Relaxed structures: SrMg2PtIn

In SrMg2PtIn, one In atom in 5 was replaced by Ag or Hg. All runs used one cell of 25 atoms, in which the atoms and the lattice relaxed.

SrMg2PtIn (I4mm), relaxed in PBEsol:
{"group": "I4mm", "cell": {"a": 4.375, "c": 12.66}, "sites": [["In", "2a", 0, 0, 0.6139], ["Mg", "4b", 0, 0.5, 0.2767], ["Pt", "2a", 0, 0, 0.4005], ["Sr", "2a", 0, 0, 0.9982]]}

SrMg2PtIn (I4mm), relaxed in HSE06:
{"group": "I4mm", "cell": {"a": 4.43, "c": 12.745}, "sites": [["In", "2a", 0, 0, 0.6134], ["Mg", "4b", 0, 0.5, 0.2772], ["Pt", "2a", 0, 0, 0.3994], ["Sr", "2a", 0, 0, 0.9988]]}

SrMg2PtIn (I4mm), relaxed in HISS:
{"group": "I4mm", "cell": {"a": 4.429, "c": 12.741}, "sites": [["In", "2a", 0, 0, 0.613], ["Mg", "4b", 0, 0.5, 0.277], ["Pt", "2a", 0, 0, 0.3998], ["Sr", "2a", 0, 0, 0.9991]]}

Ag substituting for In in SrMg2PtIn (I4mm), 1 in 5, relaxed in r2SCAN:
{"group": "I4", "cell": {"a": 9.864, "c": 12.563}, "sites": [["Ag", "2a", 0, 0, 0.8218], ["In", "8c", 0.0969, 0.6968, 0.3142], ["Mg", "4b", 0, 0.5, 0.4785], ["Mg", "8c", 0.0979, 0.1975, 0.9745], ["Mg", "8c", 0.1016, 0.1995, 0.4747], ["Pt", "2a", 0, 0, 0.5989], ["Pt", "8c", 0.1008, 0.7008, 0.0981], ["Sr", "2a", 0, 0, 0.2004], ["Sr", "8c", 0.0991, 0.7077, 0.7014]]}

Ag substituting for In in SrMg2PtIn (I4mm), 1 in 5, relaxed in PBEsol:
{"group": "I4", "cell": {"a": 9.754, "c": 12.573}, "sites": [["Ag", "2a", 0, 0, 0.8218], ["In", "8c", 0.0958, 0.6978, 0.3137], ["Mg", "4b", 0, 0.5, 0.4786], ["Mg", "8c", 0.0981, 0.1976, 0.9735], ["Mg", "8c", 0.1018, 0.1989, 0.4754], ["Pt", "2a", 0, 0, 0.6021], ["Pt", "8c", 0.1006, 0.7012, 0.0997], ["Sr", "2a", 0, 0, 0.1977], ["Sr", "8c", 0.0987, 0.7078, 0.7004]]}

Ag substituting for In in SrMg2PtIn (I4mm), 1 in 5, relaxed in HSE06:
{"group": "I4", "cell": {"a": 9.887, "c": 12.662}, "sites": [["Ag", "2a", 0, 0, 0.8213], ["In", "8c", 0.096, 0.6956, 0.3132], ["Mg", "4b", 0, 0.5, 0.4795], ["Mg", "8c", 0.0981, 0.198, 0.9758], ["Mg", "8c", 0.1019, 0.1997, 0.4747], ["Pt", "2a", 0, 0, 0.5977], ["Pt", "8c", 0.1009, 0.7006, 0.0988], ["Sr", "2a", 0, 0, 0.2002], ["Sr", "8c", 0.0993, 0.7084, 0.7005]]}

Ag substituting for In in SrMg2PtIn (I4mm), 1 in 5, relaxed in HISS:
{"group": "I4", "cell": {"a": 9.884, "c": 12.67}, "sites": [["Ag", "2a", 0, 0, 0.8205], ["In", "8c", 0.0961, 0.695, 0.3129], ["Mg", "4b", 0, 0.5, 0.4794], ["Mg", "8c", 0.0982, 0.1982, 0.9762], ["Mg", "8c", 0.1021, 0.2, 0.4743], ["Pt", "2a", 0, 0, 0.5969], ["Pt", "8c", 0.1009, 0.7005, 0.0993], ["Sr", "2a", 0, 0, 0.2009], ["Sr", "8c", 0.0995, 0.7084, 0.7006]]}

Hg substituting for In in SrMg2PtIn (I4mm), 1 in 5, relaxed in r2SCAN:
{"group": "I4", "cell": {"a": 9.866, "c": 12.635}, "sites": [["Hg", "2a", 0, 0, 0.8201], ["In", "8c", 0.0987, 0.6984, 0.3139], ["Mg", "4b", 0, 0.5, 0.4773], ["Mg", "8c", 0.0995, 0.1996, 0.9767], ["Mg", "8c", 0.1005, 0.2, 0.4749], ["Pt", "2a", 0, 0, 0.5974], ["Pt", "8c", 0.1005, 0.7, 0.0986], ["Sr", "2a", 0, 0, 0.2002], ["Sr", "8c", 0.099, 0.7044, 0.7004]]}

Hg substituting for In in SrMg2PtIn (I4mm), 1 in 5, relaxed in PBEsol:
{"group": "I4", "cell": {"a": 9.769, "c": 12.618}, "sites": [["Hg", "2a", 0, 0, 0.8197], ["In", "8c", 0.0981, 0.6988, 0.3137], ["Mg", "4b", 0, 0.5, 0.4774], ["Mg", "8c", 0.0995, 0.1996, 0.976], ["Mg", "8c", 0.1006, 0.1997, 0.4753], ["Pt", "2a", 0, 0, 0.5997], ["Pt", "8c", 0.1004, 0.7003, 0.1001], ["Sr", "2a", 0, 0, 0.1984], ["Sr", "8c", 0.099, 0.7043, 0.6993]]}

Hg substituting for In in SrMg2PtIn (I4mm), 1 in 5, relaxed in HSE06:
{"group": "I4", "cell": {"a": 9.892, "c": 12.719}, "sites": [["Hg", "2a", 0, 0, 0.819], ["In", "8c", 0.0984, 0.6981, 0.3131], ["Mg", "4b", 0, 0.5, 0.4778], ["Mg", "8c", 0.0997, 0.1999, 0.9777], ["Mg", "8c", 0.1006, 0.2001, 0.4752], ["Pt", "2a", 0, 0, 0.5974], ["Pt", "8c", 0.1005, 0.6998, 0.0992], ["Sr", "2a", 0, 0, 0.1996], ["Sr", "8c", 0.099, 0.7043, 0.6995]]}

Hg substituting for In in SrMg2PtIn (I4mm), 1 in 5, relaxed in HISS:
{"group": "I4", "cell": {"a": 9.887, "c": 12.724}, "sites": [["Hg", "2a", 0, 0, 0.8185], ["In", "8c", 0.0984, 0.6979, 0.3127], ["Mg", "4b", 0, 0.5, 0.4776], ["Mg", "8c", 0.0997, 0.2, 0.9777], ["Mg", "8c", 0.1006, 0.2002, 0.475], ["Pt", "2a", 0, 0, 0.5975], ["Pt", "8c", 0.1005, 0.6997, 0.0996], ["Sr", "2a", 0, 0, 0.1999], ["Sr", "8c", 0.0991, 0.7044, 0.6997]]}
